Tetragonal Pd5AlGe from first principles

Pd5AlGe was modelled from Pd5SnGe (P4/mmm) by replacing Sn by Al.

r2SCAN: meta-GGA DFT (our DFT code), gave the structure
HSE06: hybrid DFT (our DFT code), at the r2SCAN geometry
PBEsol: plane-wave DFT (our DFT code), relaxed for itself
MACE-MPA-0: machine-learned potential, relaxed for itself

Computing times, on virtual CPUs of a shared AMD EPYC server
Method | k-points | One run
r2SCAN (our DFT code) | 10×10×6 | 45 s on 1 CPU
PBEsol (our DFT code) | 10×10×6 | 39 s on 1 CPU
SCAN (GPAW) | 10×10×6 | not given
HSE06 (our DFT code) | 8×8×5 | 42 s on 6 CPUs
MACE-MPA-0 | n/a | under 1 s on 1 CPU
One run is the wall time to compute the 7-atom cell from scratch, at fixed geometry with those k-points, plus any analysis of its bands, orbitals and charges, which differs between methods.

HSE06 tends to make a metal's bands too wide and its moments too large, so a GGA is often nearer to measurement. The density of states is a broadened average over interpolated bands, and can be 20% or more from the value at the Fermi level itself.

The crystal is tetragonal (P4/mmm). Its primitive cell in extended XYZ format, in Å:
7
Lattice="3.9644 0 0 0 3.9644 0 0 0 6.8045" pbc="T T T"
Ge 0 0 3.402
Pd 0 0 0
Pd 0 1.982 1.883
Pd 0 1.982 4.921
Pd 1.982 0 1.883
Pd 1.982 0 4.921
Al 1.982 1.982 0

At 0 K, PBEsol finds an imaginary vibration in a supercell of 504 atoms, which may only come from too few k-points.

Property | r2SCAN | HSE06 | PBEsol | MACE-MPA-0
Formation energy (eV/atom) | −0.595 | n/a | −0.605 | −0.588
Volume per atom (Å³) | 15.28 | n/a | 15.02 | 15.61
Bulk modulus (GPa) | n/a | n/a | 180 | 154
Density of states at E_F (states/eV per atom) | 0.28 | 0.22 | 0.35 | n/a
Shear modulus (GPa) | n/a | n/a | 67 | 59
Debye temperature from elasticity (K) | n/a | n/a | 351 | 330
Highest phonon at Γ (cm⁻¹) | n/a | n/a | 258 | 232

It has no band gap in r2SCAN. It has none in HSE06 either.